Relaxed structures: Fe2MnSnN

The amount of Ga in Fe2MnSnN was varied, by putting it in place of one Sn atom in cells of 40 and 20 atoms. In each cell the atoms and the lattice relaxed.

Fe2MnSnN (P4/mmm), spin-polarized, relaxed in LDA (VASP) (doubtful):
{"group": "P4/mmm", "cell": {"a": 3.753, "c": 3.782}, "sites": [["Fe", "2e", 0, 0.5, 0.5], ["Mn", "1a", 0, 0, 0], ["N", "1b", 0, 0, 0.5], ["Sn", "1c", 0.5, 0.5, 0]]}

Fe2MnSnN (P4/mmm), spin-polarized, relaxed in r2SCAN (our DFT code) (doubtful):
{"group": "P4/mmm", "cell": {"a": 3.927, "c": 4.13}, "sites": [["Fe", "2e", 0, 0.5, 0.5], ["Mn", "1a", 0, 0, 0], ["N", "1b", 0, 0, 0.5], ["Sn", "1c", 0.5, 0.5, 0]]}

Ga substituting for Sn in Fe2MnSnN (P4/mmm), 12.5% Ga, spin-polarized, relaxed in PBEsol (our DFT code) (doubtful):
{"group": "I4/mmm", "cell": {"a": 7.662, "c": 15.046}, "sites": [["Fe", "16n", 0, 0.2446, 0.1212], ["Fe", "16n", 0, 0.2516, 0.377], ["Ga", "2a", 0, 0, 0], ["Mn", "8f", 0.25, 0.25, 0.25], ["Mn", "8h", 0.2448, 0.2448, 0], ["N", "16m", 0.249, 0.249, 0.1243], ["Sn", "2b", 0, 0, 0.5], ["Sn", "4c", 0, 0.5, 0], ["Sn", "4d", 0, 0.5, 0.25], ["Sn", "4e", 0, 0, 0.2511]]}

Ga substituting for Sn in Fe2MnSnN (P4/mmm), 12.5% Ga, spin-polarized, relaxed in r2SCAN (our DFT code) (doubtful):
{"group": "I4/mmm", "cell": {"a": 7.82, "c": 16.454}, "sites": [["Fe", "16n", 0, 0.2453, 0.376], ["Fe", "16n", 0, 0.2489, 0.1237], ["Ga", "2b", 0, 0, 0.5], ["Mn", "8f", 0.25, 0.25, 0.25], ["Mn", "8h", 0.2364, 0.2364, 0.5], ["N", "16m", 0.2498, 0.2498, 0.3752], ["Sn", "2a", 0, 0, 0], ["Sn", "4c", 0, 0.5, 0], ["Sn", "4d", 0, 0.5, 0.25], ["Sn", "4e", 0, 0, 0.2499]]}

Ga substituting for Sn in Fe2MnSnN (P4/mmm), 25% Ga, spin-polarized, relaxed in PBEsol (our DFT code) (doubtful: the cells may be in different spin or electronic states, so their differences needn't come from the stated change):
{"group": "I4/mmm", "cell": {"a": 7.613, "c": 7.465}, "sites": [["Fe", "16n", 0, 0.2455, 0.2542], ["Ga", "2b", 0, 0, 0.5], ["Mn", "8h", 0.2456, 0.2456, 0.5], ["N", "8f", 0.25, 0.25, 0.25], ["Sn", "2a", 0, 0, 0], ["Sn", "4c", 0, 0.5, 0]]}

Ga substituting for Sn in Fe2MnSnN (P4/mmm), 25% Ga, spin-polarized, relaxed in LDA (VASP) (doubtful):
{"group": "I4/mmm", "cell": {"a": 7.465, "c": 7.505}, "sites": [["Fe", "16n", 0, 0.243, 0.2541], ["Ga", "2b", 0, 0, 0.5], ["Mn", "8h", 0.2468, 0.2468, 0.5], ["N", "8f", 0.25, 0.25, 0.25], ["Sn", "2a", 0, 0, 0], ["Sn", "4c", 0, 0.5, 0]]}

Ga substituting for Sn in Fe2MnSnN (P4/mmm), 25% Ga, spin-polarized, relaxed in r2SCAN (our DFT code) (doubtful):
{"group": "I4/mmm", "cell": {"a": 7.79, "c": 8.223}, "sites": [["Fe", "16n", 0, 0.2456, 0.2501], ["Ga", "2b", 0, 0, 0.5], ["Mn", "8h", 0.2367, 0.2367, 0.5], ["N", "8f", 0.25, 0.25, 0.25], ["Sn", "2a", 0, 0, 0], ["Sn", "4c", 0, 0.5, 0]]}
